Computed properties of Rb2MgHF3 (Immm)

The starting structure is a calculated one from the Alexandria database (agm004759991).

HSE06: hybrid DFT (our DFT code), gave the structure
r2SCAN: meta-GGA DFT (our DFT code), relaxed for itself
HISS+SOC: hybrid DFT (our DFT code), at the HSE06 geometry
SevenNet-0: machine-learned potential, relaxed for itself

Computing times, on virtual CPUs of a shared AMD EPYC server
Method | k-points | One run
HSE06 (our DFT code) | 6×6×6 | 62 s on 2 CPUs
HSE06 (VASP) | 4×4×4 | not given
r2SCAN (our DFT code) | 6×6×6 | 40 s on 1 CPU
MS0 (VASP) | 6×6×6 | not given
r2SCAN+rVV10 (our DFT code) | 6×6×6 | 16 s on 1 CPU
HISS+SOC (our DFT code) | 4×4×4 | 2.4 min on 2 CPUs
SevenNet-0 | n/a | under 1 s on 1 CPU
One run is the wall time to compute the 7-atom cell from scratch, at fixed geometry with those k-points, plus any analysis of its bands, orbitals and charges, which differs between methods. Semilocal runs correct the energies, forces and stresses of HSE06 (VASP) and HISS+SOC (our DFT code) for a coarse k-mesh, and a single run's time leaves them out.

HISS is a doubly range-separated hybrid on PBE, with exact exchange only at middle range.

Property | Method and value
Band gap (eV) | HSE06 gives 5.93, r2SCAN gives 5.25, HISS+SOC gives 6.58
Formation energy (eV/atom) | HSE06 gives −2.456, r2SCAN gives −2.594, SevenNet-0 gives −2.336
Volume per atom (Å³) | HSE06 gives 16.64, r2SCAN gives 16.27, SevenNet-0 gives 17.63
Bulk modulus (GPa) | SevenNet-0 gives 32
Harmonic-mean electron mass (m_e) | r2SCAN gives 0.746, HISS+SOC gives 0.719
Harmonic-mean hole mass (m_e) | r2SCAN gives 2.29, HISS+SOC gives 2.32
Shear modulus (GPa) | SevenNet-0 gives 19
Debye temperature from elasticity (K) | SevenNet-0 gives 303

In HSE06 the gap is indirect; the valence edge is mainly H s and F p.

At 0 K, PBEsol in our DFT code finds no imaginary vibration at the zone centre.

data_Rb2MgHF3
_symmetry_space_group_name_H-M 'Immm'
_symmetry_Int_Tables_number 71
_cell_length_a 4.09
_cell_length_b 4.096
_cell_length_c 13.907
_cell_angle_alpha 90
_cell_angle_beta 90
_cell_angle_gamma 90
loop_
_atom_site_label
_atom_site_fract_x
_atom_site_fract_y
_atom_site_fract_z
H1 0 0.5 0
F1 0.5 0 0
F2 0 0 0.1436
Mg1 0 0 0
Rb1 0 0 0.3519

Mg has 4 F at 2.00 to 2.04 and 2 H at 2.05 Å.